Mg2Fe2SiO7 (P-421m)

The starting structure is that of Ca2Al2SiO7 (P-421m), with Al replaced by Fe, and Ca replaced by Mg.

VASP relaxed the atoms and the lattice in PBE+U, with PBE PAW potentials (O, Mg, Si, Fe_pv), a 520 eV cutoff, Gaussian smearing of 0.05 eV, U = 5.3 eV on Fe d and 3×3×5 k-points along the computed cell's own vectors. r2SCAN was run once at that geometry, with no U, from the same starting spins. The spins are collinear and spin–orbit coupling is left out, so no moment has an orbital part. An atom's moment is the part within a sphere round it, so the atoms' moments needn't add up to the cell's. In a test, such moments on V to Ni lay typically 0.2 to 0.4 μB from measured ordered moments. In a test, a search of spin orders like the one below ended with antiparallel spins for three in four known antiferromagnets, and with parallel ones for seven in eight ferromagnets.

Computing times, on virtual CPUs of a shared Intel Xeon server
Method | k-points | Work | Runs | Total CPU time
PBE+U (VASP) | 3×3×5 | 1 cell of 24 atoms, relaxed | 6 | 67 min
r2SCAN (VASP) | 3×3×5 | 1 cell of 24 atoms, fixed geometry | 1 | 45 min
A total includes any relaxation, mostly from another method's geometry, and further runs for band edges, spin states, other properties or references, whose cells and meshes can differ.

A machine-learned potential finds that the relaxed structure, once disturbed, distorts and gains about 75 meV per atom or more. The PBE+U formation energy is against the pure elements, each relaxed by the same method but with no U on Fe. It includes the fitted corrections of Wang et al. (2021) that the Materials Project uses: −0.687 eV for each O and −2.256 eV for each Fe. In a test on known compounds, such values lay typically 0.05 eV per atom from measured enthalpies, and over 0.18 in one case of ten. It doesn't show whether the crystal is stable against other compounds.

Net spin moment of the 24-atom cell: PBE+U gives 0.00 μB, r2SCAN gives 0.00 μB
Formation energy: PBE+U gives −2.356 eV/atom
Volume: PBE+U gives 12.86 Å³ per atom

In PBE+U the state given has antiparallel spins that cancel, and a gap at the computed k-points. Its spins started with sizes of 5 μB on Fe. The crystal was first relaxed from a start with parallel spins, and two other patterns of signs were then tried at that geometry. The lower lay 60 meV per atom of Fe below the first state, so it was relaxed in its turn and is the one given. The first had parallel spins, with a net moment of 20.00 μB for this cell. An order that wasn't tried may lie lower. The relaxation kept the symmetry of the atoms and their starting spins. Any distortions of under 0.02 Å were then averaged out.

The crystal is tetragonal (P-421m). Its 24-atom cell in extended XYZ format, in Å:
24
Lattice="7.8227 0 0 0 7.8227 0 0 0 5.0417" pbc="T T T"
O 4.902 0.991 3.524
O 2.921 4.861 0.927
O 2.92 6.832 3.524
O 2.961 2.921 4.114
O 0.991 2.92 1.517
O 4.861 4.902 4.114
O 6.873 0.991 0.927
O 3.911 0 1.264
O 0 3.911 3.777
O 0.95 6.832 0.927
O 0.991 0.95 4.114
O 6.832 4.902 1.517
O 6.832 6.873 4.114
O 4.902 2.961 0.927
Mg 6.825 2.914 2.016
Mg 0.998 4.909 2.016
Mg 4.909 6.825 3.026
Mg 2.914 0.998 3.026
Si 0 0 0
Si 3.911 3.911 0
Fe 5.062 1.15 0.289
Fe 2.761 6.673 0.289
Fe 6.673 5.062 4.753
Fe 1.15 2.761 4.753

Spin moments in μB, in the same order of atoms:
PBE+U: 0.21 −0.10 −0.21 −0.09 −0.21 0.09 0.09 0.00 0.00 −0.09 −0.10 0.21 0.10 0.10 0.00 0.00 0.00 0.00 0.00 0.00 4.19 −4.19 4.19 −4.19
r2SCAN: 0.27 −0.12 −0.27 −0.12 −0.27 0.12 0.12 0.00 0.00 −0.12 −0.12 0.27 0.12 0.12 0.00 0.00 0.00 0.00 0.00 0.00 3.98 −3.98 3.98 −3.98